Magnetic moments of Co6B2Sn5 (P-62m)

The starting structure is that of Rh6B2Sn5 (P-62m), with Rh replaced by Co.

VASP relaxed the atoms and the lattice in PBE, with PBE PAW potentials (B, Co, Sn_d), a 520 eV cutoff, Gaussian smearing of 0.1 eV and 5×5×5 k-points along the computed cell's own vectors. The spins are collinear and spin–orbit coupling is left out, so no moment has an orbital part. An atom's moment is the part within a sphere round it, so the atoms' moments needn't add up to the cell's.

Computing times, on virtual CPUs of a shared server
Method | k-points | Work | Runs | Total CPU time
PBE (VASP) | 5×5×5 | 1 cell of 13 atoms, relaxed | 6 | 5.1 h
A total includes any relaxation, mostly from another method's geometry, and further runs for band edges, spin states, other properties or references, whose cells and meshes can differ.

The PBE formation energy is against the pure elements, each relaxed by the same method, and has no fitted corrections. In a test on known compounds, such values lay typically 0.05 eV per atom from measured enthalpies, and over 0.18 in one case of ten. It doesn't show whether the crystal is stable against other compounds.

The crystal is hexagonal (P-62m). Its 13-atom cell in extended XYZ format, in Å:
13
Lattice="6.3839 0 0 -3.192 5.5287 0 0 0 5.2673" pbc="T T T"
B 0 0 2.634
B 0 0 0
Co 1.55 0 3.924
Co 2.417 4.186 1.344
Co -0.775 1.342 1.344
Co 1.55 0 1.344
Co 2.417 4.186 3.924
Co -0.775 1.342 3.924
Sn 1.299 2.249 0
Sn 3.787 0 0
Sn -1.893 3.28 0
Sn 3.192 1.843 2.634
Sn 0 3.686 2.634

Spin moments in μB, in the same order of atoms:
PBE: 0.00 0.00 0.00 0.00 0.00 0.00 0.00 0.00 0.00 0.00 0.00 0.00 0.00

Net spin moment of the 13-atom cell: PBE gives 0.00 μB
Formation energy: PBE gives −0.148 eV/atom
Volume: PBE gives 14.30 Å³ per atom

In PBE the state given has no atom with a moment of 0.1 μB or more, and no gap or one of under 0.1 eV. Its spins started with sizes of 2.5 μB on Co. The crystal was first relaxed from a start with parallel spins, and two other patterns of signs were then tried at that geometry. Both ended with much the same moments as the first. An order that wasn't tried may lie lower. The relaxation kept the symmetry of the atoms and their starting spins. Any distortions of under 0.02 Å were then averaged out.